Crystal record: HfSiCSn (Pmm2)

This crystal was derived from GeSiCSn (Pmm2; itself made from SiGe by substitution) by replacing Ge by Hf.

The geometry is from PBE (GPAW, 550 eV cutoff) under symmetry constraints. Values from the machine-learned potential PET-OMAD-S and PBEsol (VASP) follow a separate relaxation.

Computing times, on virtual CPUs of a shared server
Method | k-points | One run
PBE (GPAW) | 9×12×7 | 2.1 min on 2 CPUs
PBEsol (VASP) | 9×12×7 | not given
MS2 (VASP) | 9×12×7 | not given
PET-OMAD-S | n/a | under 1 s on 1 CPU
One run is the wall time to compute the 4-atom cell from scratch, at fixed geometry with those k-points, plus any analysis of its bands, orbitals and charges, which differs between methods.

The cell's proportions changed by 62% as it relaxed. A machine-learned potential finds that this structure, once disturbed, distorts and gains at least 236 meV per atom. The density of states is a broadened average over interpolated bands, and can be 20% or more from the value at the Fermi level itself. The formation energy's elemental references include diamond-cubic C. The Fermi velocity is from interpolated bands, which at times puts it 10 to 20% too low.

{"space_group": "Pmm2 (No. 25)", "abc_angstrom": [3.061, 3.253, 7.453], "angles": [90, 90, 90], "sites": [["C", "1b", 0, 0.5, 0.7231], ["Si", "1d", 0.5, 0.5, 0.5813], ["Hf", "1c", 0.5, 0, 0.2734], ["Sn", "1a", 0, 0, 0.9222]]}

At 0 K, PET-OMAD-S finds it unstable against strain. In PBE it is unstable against its elements.

Method | Formation energy (eV/atom) | Volume per atom (Å³) | Density of states at E_F (states/eV per atom) | Mean Fermi velocity (10⁵ m/s)
PBE | 0.397 | 18.55 | 0.73 | 3.2
PET-OMAD-S | 0.378 | 17.91 | n/a | n/a
PBEsol | 0.379 | 17.96 | 0.71 | 3.3

It has no band gap in PBE.